Relaxed structures: Pb5Si4C3

Hydrostatic pressure was applied to Pb5Si4C3. The atoms and the lattice relaxed at each pressure.

Pb5Si4C3 (Pm), relaxed in PBEsol (VASP):
{"group": "Pm", "cell": {"a": 7.35, "b": 3.878, "c": 9.544, "beta": 92.16}, "sites": [["C", "1a", 0.3952, 0, 0.5796], ["C", "1a", 0.5619, 0, 0.6457], ["C", "1b", 0.2031, 0.5, 0.9035], ["Pb", "1a", 0.0564, 0, 0.9885], ["Pb", "1a", 0.651, 0, 0.8882], ["Pb", "1b", 0.1867, 0.5, 0.6572], ["Pb", "1b", 0.5103, 0.5, 0.2526], ["Pb", "1b", 0.7663, 0.5, 0.6042], ["Si", "1a", 0.0346, 0, 0.2867], ["Si", "1a", 0.3373, 0, 0.3865], ["Si", "1b", 0.432, 0.5, 0.9789], ["Si", "1b", 0.8653, 0.5, 0.3285]]}

Pb5Si4C3 (Pm), at 0.5 GPa, relaxed in r2SCAN (VASP):
{"group": "Pm", "cell": {"a": 7.313, "b": 3.921, "c": 9.604, "beta": 91.96}, "sites": [["C", "1a", 0.395, 0, 0.5779], ["C", "1a", 0.5608, 0, 0.6446], ["C", "1b", 0.2043, 0.5, 0.906], ["Pb", "1a", 0.0553, 0, 0.9904], ["Pb", "1a", 0.6484, 0, 0.8879], ["Pb", "1b", 0.188, 0.5, 0.6619], ["Pb", "1b", 0.508, 0.5, 0.2519], ["Pb", "1b", 0.7677, 0.5, 0.6008], ["Si", "1a", 0.0338, 0, 0.2877], ["Si", "1a", 0.3388, 0, 0.3851], ["Si", "1b", 0.4347, 0.5, 0.979], ["Si", "1b", 0.8652, 0.5, 0.3268]]}

Pb5Si4C3 (Pm), at 0.5 GPa, relaxed in PBEsol (VASP):
{"group": "Pm", "cell": {"a": 7.334, "b": 3.863, "c": 9.515, "beta": 92.21}, "sites": [["C", "1a", 0.3952, 0, 0.5801], ["C", "1a", 0.5626, 0, 0.646], ["C", "1b", 0.2025, 0.5, 0.9031], ["Pb", "1a", 0.0564, 0, 0.9888], ["Pb", "1a", 0.6518, 0, 0.8886], ["Pb", "1b", 0.1866, 0.5, 0.6566], ["Pb", "1b", 0.51, 0.5, 0.2524], ["Pb", "1b", 0.7668, 0.5, 0.6042], ["Si", "1a", 0.0345, 0, 0.2867], ["Si", "1a", 0.3371, 0, 0.3866], ["Si", "1b", 0.4318, 0.5, 0.9787], ["Si", "1b", 0.8647, 0.5, 0.3282]]}

Pb5Si4C3 (Pm), at 1 GPa, relaxed in r2SCAN (VASP):
{"group": "Pm", "cell": {"a": 7.291, "b": 3.909, "c": 9.574, "beta": 91.99}, "sites": [["C", "1a", 0.3947, 0, 0.5784], ["C", "1a", 0.5616, 0, 0.6449], ["C", "1b", 0.2037, 0.5, 0.9058], ["Pb", "1a", 0.055, 0, 0.9905], ["Pb", "1a", 0.6487, 0, 0.8883], ["Pb", "1b", 0.1882, 0.5, 0.6613], ["Pb", "1b", 0.5079, 0.5, 0.2518], ["Pb", "1b", 0.7681, 0.5, 0.6009], ["Si", "1a", 0.0337, 0, 0.2873], ["Si", "1a", 0.3388, 0, 0.3852], ["Si", "1b", 0.4347, 0.5, 0.9791], ["Si", "1b", 0.865, 0.5, 0.3266]]}

Pb5Si4C3 (Pm), at 1 GPa, relaxed in PBEsol (VASP):
{"group": "Pm", "cell": {"a": 7.318, "b": 3.85, "c": 9.483, "beta": 92.25}, "sites": [["C", "1a", 0.3952, 0, 0.5805], ["C", "1a", 0.5634, 0, 0.6463], ["C", "1b", 0.2019, 0.5, 0.9028], ["Pb", "1a", 0.056, 0, 0.9888], ["Pb", "1a", 0.652, 0, 0.8893], ["Pb", "1b", 0.1867, 0.5, 0.6558], ["Pb", "1b", 0.51, 0.5, 0.2522], ["Pb", "1b", 0.7673, 0.5, 0.6045], ["Si", "1a", 0.0345, 0, 0.2864], ["Si", "1a", 0.3371, 0, 0.3866], ["Si", "1b", 0.4316, 0.5, 0.9787], ["Si", "1b", 0.8644, 0.5, 0.328]]}

Pb5Si4C3 (Pm), at 2 GPa, relaxed in r2SCAN (VASP):
{"group": "Pm", "cell": {"a": 7.251, "b": 3.886, "c": 9.519, "beta": 92.05}, "sites": [["C", "1a", 0.3941, 0, 0.5794], ["C", "1a", 0.5632, 0, 0.6454], ["C", "1b", 0.2025, 0.5, 0.9054], ["Pb", "1a", 0.0545, 0, 0.9906], ["Pb", "1a", 0.6492, 0, 0.889], ["Pb", "1b", 0.1886, 0.5, 0.6603], ["Pb", "1b", 0.5076, 0.5, 0.2516], ["Pb", "1b", 0.7687, 0.5, 0.6009], ["Si", "1a", 0.0336, 0, 0.2867], ["Si", "1a", 0.3388, 0, 0.3854], ["Si", "1b", 0.4347, 0.5, 0.9791], ["Si", "1b", 0.8645, 0.5, 0.3261]]}

Pb5Si4C3 (Pm), at 2 GPa, relaxed in PBEsol (VASP):
{"group": "Pm", "cell": {"a": 7.289, "b": 3.825, "c": 9.423, "beta": 92.37}, "sites": [["C", "1a", 0.3952, 0, 0.5813], ["C", "1a", 0.5649, 0, 0.6469], ["C", "1b", 0.2007, 0.5, 0.9021], ["Pb", "1a", 0.0556, 0, 0.9889], ["Pb", "1a", 0.6527, 0, 0.8906], ["Pb", "1b", 0.1868, 0.5, 0.6543], ["Pb", "1b", 0.5099, 0.5, 0.252], ["Pb", "1b", 0.7682, 0.5, 0.605], ["Si", "1a", 0.0343, 0, 0.286], ["Si", "1a", 0.337, 0, 0.3867], ["Si", "1b", 0.4311, 0.5, 0.9785], ["Si", "1b", 0.8638, 0.5, 0.3277]]}
